Relaxed structures: ZrCuSiAs

The amount of Ge in strained ZrCuSiAs was varied, by putting it in place of one Si atom in cells of 32 and 16 atoms. In each cell the atoms and the lattice normal to the strained plane relaxed.

ZrCuSiAs (P4/nmm), under +2% of biaxial strain in the (001) plane (on the ordered crystal's own axes), relaxed in PBEsol (VASP):
{"group": "P4/nmm", "origin": 2, "cell": {"a": 3.712, "c": 9.334}, "sites": [["As", "2c", 0.25, 0.25, 0.3215], ["Cu", "2b", 0.25, 0.75, 0.5], ["Si", "2a", 0.25, 0.75, 0], ["Zr", "2c", 0.25, 0.25, 0.7736]]}

Ge substituting for Si in ZrCuSiAs (P4/nmm), under +2% of biaxial strain in the (001) plane (on the ordered crystal's own axes), 12.5% Ge, relaxed in PBEsol (VASP):
{"group": "I-4m2", "cell": {"a": 7.424, "c": 18.677}, "sites": [["As", "8i", 0, 0.2496, 0.339], ["As", "8i", 0, 0.2498, 0.8392], ["Cu", "2c", 0, 0.5, 0.25], ["Cu", "2d", 0, 0.5, 0.75], ["Cu", "4e", 0, 0, 0.2498], ["Cu", "8h", 0.2499, 0.2501, 0.75], ["Ge", "2a", 0, 0, 0], ["Si", "2b", 0, 0, 0.5], ["Si", "4f", 0, 0.5, 0.0001], ["Si", "8g", 0.2468, 0.2468, 0.5], ["Zr", "8i", 0, 0.2502, 0.6134], ["Zr", "8i", 0, 0.2518, 0.1136]]}

Ge substituting for Si in ZrCuSiAs (P4/nmm), under +2% of biaxial strain in the (001) plane (on the ordered crystal's own axes), 25% Ge, relaxed in PBEsol (VASP):
{"group": "I-42m", "cell": {"a": 5.25, "c": 18.732}, "sites": [["As", "8i", 0.2492, 0.2492, 0.8391], ["Cu", "4d", 0, 0.5, 0.25], ["Cu", "4e", 0, 0, 0.2501], ["Ge", "2a", 0, 0, 0], ["Si", "2b", 0, 0, 0.5], ["Si", "4c", 0, 0.5, 0], ["Zr", "8i", 0.2479, 0.2479, 0.6134]]}
